Relaxed structures: Cd5HgS6

In Cd5HgS6, every Hg atom was replaced by Mg, Zn or Pb. Each began in the structure of Cd5HgS6, and the atoms and the lattice relaxed within its symmetry.

Cd5MgS6 (Cm), relaxed in r2SCAN (VASP):
{"group": "Cm", "cell": {"a": 7.156, "b": 12.396, "c": 7.156, "beta": 109.45}, "sites": [["Cd", "2a", 0.001, 0.5, 0.4987], ["Cd", "4b", 0.0003, 0.3329, 0.0016], ["Cd", "4b", 0.499, 0.3353, 0.4989], ["Mg", "2a", 0.0003, 0, 0.0004], ["S", "2a", 0.3641, 0, 0.1211], ["S", "2a", 0.3779, 0.5, 0.6373], ["S", "4b", 0.3754, 0.1673, 0.6243], ["S", "4b", 0.3786, 0.3388, 0.1216]]}

Cd5MgS6 (Cm), relaxed in PBE (VASP):
{"group": "Cm", "cell": {"a": 7.214, "b": 12.496, "c": 7.214, "beta": 109.46}, "sites": [["Cd", "2a", 0.4993, 0, 0.5012], ["Cd", "4b", 0.0009, 0.1647, 0.5011], ["Cd", "4b", 0.4996, 0.167, 0.9985], ["Mg", "2a", 0.4998, 0.5, 0.9997], ["S", "2a", 0.1223, 0, 0.3631], ["S", "2a", 0.1357, 0.5, 0.8788], ["S", "4b", 0.1214, 0.1613, 0.8783], ["S", "4b", 0.1246, 0.3327, 0.3757]]}

Cd5ZnS6 (Cm), relaxed in r2SCAN (VASP):
{"group": "Cm", "cell": {"a": 7.094, "b": 12.309, "c": 7.098, "beta": 109.39}, "sites": [["Cd", "2a", 0.001, 0.5, 0.498], ["Cd", "4b", 0.4995, 0.3381, 0.4987], ["Cd", "4b", 0.4996, 0.1676, 0.0016], ["S", "2a", 0.3534, 0, 0.1171], ["S", "2a", 0.3806, 0.5, 0.6496], ["S", "4b", 0.3766, 0.1684, 0.6229], ["S", "4b", 0.3816, 0.3441, 0.1188], ["Zn", "2a", 0.0002, 0, 0.0013]]}

Cd5ZnS6 (Cm), relaxed in PBE (VASP):
{"group": "Cm", "cell": {"a": 7.159, "b": 12.413, "c": 7.161, "beta": 109.42}, "sites": [["Cd", "2a", 0.0007, 0.5, 0.4984], ["Cd", "4b", 0.4996, 0.3378, 0.4989], ["Cd", "4b", 0.4998, 0.1673, 0.0013], ["S", "2a", 0.3543, 0, 0.1176], ["S", "2a", 0.3803, 0.5, 0.6484], ["S", "4b", 0.3764, 0.1683, 0.6229], ["S", "4b", 0.3816, 0.3437, 0.119], ["Zn", "2a", 0.0001, 0, 0.0013]]}

Cd5PbS6 (Cm), relaxed in PBE (VASP):
{"group": "Cm", "cell": {"a": 7.359, "b": 12.897, "c": 7.408, "beta": 109.54}, "sites": [["Cd", "2a", 0.003, 0.5, 0.4997], ["Cd", "4b", 0.0031, 0.172, 0.5014], ["Cd", "4b", 0.4976, 0.165, 0.9984], ["Pb", "2a", 0.4915, 0.5, 0.9999], ["S", "2a", 0.374, 0.5, 0.594], ["S", "2a", 0.3954, 0, 0.1313], ["S", "4b", 0.3642, 0.3168, 0.1349], ["S", "4b", 0.3782, 0.1642, 0.6279]]}

Cd5PbS6 (Cm), held on the lattice of Cd5HgS6, relaxed in r2SCAN (VASP):
{"group": "Cm", "cell": {"a": 7.217, "b": 12.499, "c": 7.217, "beta": 109.47}, "sites": [["Cd", "2a", 0.0065, 0.5, 0.4957], ["Cd", "4b", 0.0151, 0.1727, 0.5056], ["Cd", "4b", 0.496, 0.1636, 0.0001], ["Pb", "2a", 0.4751, 0.5, 0.9928], ["S", "2a", 0.3752, 0.5, 0.583], ["S", "2a", 0.378, 0, 0.1266], ["S", "4b", 0.3604, 0.3146, 0.1395], ["S", "4b", 0.3861, 0.1637, 0.6307]]}

Cd5PbS6 (Cm), held on the lattice of Cd5HgS6, relaxed in PBE (VASP):
{"group": "Cm", "cell": {"a": 7.28, "b": 12.608, "c": 7.28, "beta": 109.48}, "sites": [["Cd", "2a", 0.0045, 0.5, 0.4995], ["Cd", "4b", 0.0062, 0.172, 0.5027], ["Cd", "4b", 0.4977, 0.1647, 0.9972], ["Pb", "2a", 0.4898, 0.5, 0.0003], ["S", "2a", 0.3737, 0.5, 0.5928], ["S", "2a", 0.393, 0, 0.131], ["S", "4b", 0.3622, 0.316, 0.1358], ["S", "4b", 0.3784, 0.1641, 0.6275]]}
